Relaxed structures: URuSn

One point defect at a time was put into URuSn: Ru vacancy (next to 6 Sn and 3 U); Sn-on-Ru antisite (next to 6 Sn and 3 U); Sn vacancy. The perfect cell has 27 atoms. In each cell the atoms and the lattice relaxed.

A neutral Ru vacancy (next to 6 Sn and 3 U) in URuSn (P31m), 27-atom cell, spin-polarized, relaxed in PBEsol:
{"group": "R3m", "cell": {"a": 12.553, "c": 11.642}, "sites": [["Ru", "3a", 0, 0, 0.4929], ["Ru", "3a", 0, 0, 0.8373], ["Ru", "18c", 0.0002, 0.332, 0.9999], ["Sn", "9b", 0.0811, 0.1621, 0.0144], ["Sn", "9b", 0.0832, 0.1665, 0.6642], ["Sn", "9b", 0.0841, 0.1681, 0.3221], ["U", "9b", 0.189, 0.378, 0.8372], ["U", "9b", 0.1963, 0.3925, 0.5015], ["U", "9b", 0.1974, 0.3947, 0.162]]}

A neutral Ru vacancy (next to 6 Sn and 3 U) in URuSn (P31m), 27-atom cell, spin-polarized, relaxed in r2SCAN (doubtful):
{"group": "R3m", "cell": {"a": 12.764, "c": 11.877}, "sites": [["Ru", "3a", 0, 0, 0.4935], ["Ru", "3a", 0, 0, 0.8361], ["Ru", "18c", 0.0024, 0.3347, 0.6671], ["Sn", "9b", 0.0815, 0.1629, 0.0085], ["Sn", "9b", 0.0822, 0.1643, 0.6651], ["Sn", "9b", 0.0842, 0.1685, 0.3261], ["U", "9b", 0.1896, 0.3793, 0.8346], ["U", "9b", 0.1941, 0.3882, 0.503], ["U", "9b", 0.1946, 0.3893, 0.163]]}

A neutral Sn-on-Ru antisite (next to 6 Sn and 3 U) in URuSn (P31m), 27-atom cell, spin-polarized, relaxed in PBEsol:
{"group": "R3m", "cell": {"a": 12.678, "c": 11.949}, "sites": [["Ru", "3a", 0, 0, 0.499], ["Ru", "3a", 0, 0, 0.8356], ["Ru", "18c", 0.0022, 0.3294, 0.6695], ["Sn", "3a", 0, 0, 0.165], ["Sn", "9b", 0.0826, 0.1653, 0.6666], ["Sn", "9b", 0.0883, 0.1765, 0.3431], ["Sn", "9b", 0.0899, 0.1798, 0.989], ["U", "9b", 0.1945, 0.3889, 0.8228], ["U", "9b", 0.1958, 0.3915, 0.1696], ["U", "9b", 0.1963, 0.3926, 0.5034]]}

A neutral Sn vacancy in URuSn (P31m), 27-atom cell, spin-polarized, relaxed in PBEsol:
26
Lattice="7.2314 -0.0222 3.7398 -3.6781 6.3707 3.8226 -3.5965 -6.2737 3.7398" pbc="T T T"
U -1.518 -2.625 1.951
U 3.033 0.002 1.951
U -1.79 3.1 2.142
Sn 0.845 -1.463 3.637
Sn -1.971 0.17 3.625
Sn 0.838 1.792 3.625
Ru 0.012 -4.166 3.853
Ru 3.602 -2.094 3.853
Ru -3.714 2.245 3.934
Ru -0.087 4.339 3.934
Sn -2.773 -4.779 4.02
Sn 5.525 0.012 4.02
Ru -2.875 4.979 4.667
U -1.612 -2.362 5.534
Ru -0.113 0.196 5.524
U 2.851 0.216 5.534
U -1.603 2.776 5.649
U 2.115 -3.663 5.654
U -4.371 0.015 5.812
U 2.173 3.793 5.812
Ru 0.03 -4.204 7.42
Ru 3.626 -2.128 7.42
Sn 0.861 -1.491 7.366
Sn -1.814 0.117 7.626
Sn 0.806 1.629 7.626
Ru 0.155 -0.269 9.629
